Relaxed structures: S

In pure S, every S atom was replaced by Se or Te. Each began in the structure of S, and the atoms and the lattice relaxed within its symmetry.

S (C2/c), relaxed in r2SCAN+D3(BJ) (VASP):
{"group": "C2/c", "cell": {"a": 19.212, "b": 9.461, "c": 8.788, "beta": 100.79}, "sites": [["S", "8f", 0.0494, 0.3921, 0.8165], ["S", "8f", 0.0499, 0.0209, 0.3149], ["S", "8f", 0.0525, 0.1853, 0.4716], ["S", "8f", 0.1044, 0.4415, 0.244], ["S", "8f", 0.1324, 0.3169, 0.4362], ["S", "8f", 0.2035, 0.1681, 0.1515], ["S", "8f", 0.2118, 0.1969, 0.7916], ["S", "8f", 0.228, 0.0522, 0.9702]]}

S (C2/c), relaxed in rev-vdW-DF2 (VASP):
{"group": "C2/c", "cell": {"a": 19.116, "b": 9.459, "c": 8.693, "beta": 100.48}, "sites": [["S", "8f", 0.0508, 0.0181, 0.3157], ["S", "8f", 0.0509, 0.3872, 0.8149], ["S", "8f", 0.0521, 0.1855, 0.4743], ["S", "8f", 0.1045, 0.4425, 0.238], ["S", "8f", 0.1334, 0.3186, 0.4362], ["S", "8f", 0.2019, 0.169, 0.1551], ["S", "8f", 0.2108, 0.1975, 0.7879], ["S", "8f", 0.2264, 0.0502, 0.9695]]}

Se (C2/c), relaxed in r2SCAN+D3(BJ) (VASP):
{"group": "C2/c", "cell": {"a": 20.304, "b": 10.274, "c": 9.149, "beta": 99.95}, "sites": [["Se", "8f", 0.0514, 0.1831, 0.4854], ["Se", "8f", 0.0545, 0.0087, 0.3188], ["Se", "8f", 0.056, 0.3728, 0.8099], ["Se", "8f", 0.1051, 0.4441, 0.2215], ["Se", "8f", 0.1373, 0.3228, 0.4396], ["Se", "8f", 0.1972, 0.1721, 0.1684], ["Se", "8f", 0.2076, 0.1948, 0.7773], ["Se", "8f", 0.223, 0.042, 0.9724]]}

Se (C2/c), relaxed in rev-vdW-DF2 (VASP):
{"group": "C2/c", "cell": {"a": 20.035, "b": 10.288, "c": 8.975, "beta": 99.51}, "sites": [["Se", "8f", 0.051, 0.1818, 0.4929], ["Se", "8f", 0.0565, 0.0053, 0.3199], ["Se", "8f", 0.0588, 0.3663, 0.8053], ["Se", "8f", 0.1051, 0.4444, 0.212], ["Se", "8f", 0.1389, 0.3261, 0.4417], ["Se", "8f", 0.1947, 0.1741, 0.1777], ["Se", "8f", 0.2065, 0.1925, 0.7721], ["Se", "8f", 0.2209, 0.0377, 0.9753]]}

Te (C2/c), relaxed in r2SCAN+D3(BJ) (VASP):
{"group": "C2/c", "cell": {"a": 22.072, "b": 11.58, "c": 9.895, "beta": 98.74}, "sites": [["Te", "8f", 0.0479, 0.1813, 0.5005], ["Te", "8f", 0.0594, 0.0025, 0.3205], ["Te", "8f", 0.0602, 0.3612, 0.8121], ["Te", "8f", 0.1085, 0.4463, 0.2092], ["Te", "8f", 0.1409, 0.3303, 0.4533], ["Te", "8f", 0.1915, 0.177, 0.1889], ["Te", "8f", 0.2054, 0.1857, 0.7682], ["Te", "8f", 0.2212, 0.0308, 0.9844]]}

Te (C2/c), relaxed in rev-vdW-DF2 (VASP):
{"group": "C2/c", "cell": {"a": 21.486, "b": 11.669, "c": 9.579, "beta": 99.29}, "sites": [["Te", "8f", 0.0445, 0.1781, 0.5113], ["Te", "8f", 0.063, 0.0004, 0.8231], ["Te", "8f", 0.0643, 0.3592, 0.8105], ["Te", "8f", 0.103, 0.438, 0.1979], ["Te", "8f", 0.1406, 0.333, 0.4623], ["Te", "8f", 0.1869, 0.1794, 0.2024], ["Te", "8f", 0.2063, 0.1778, 0.7625], ["Te", "8f", 0.222, 0.0232, 0.9982]]}
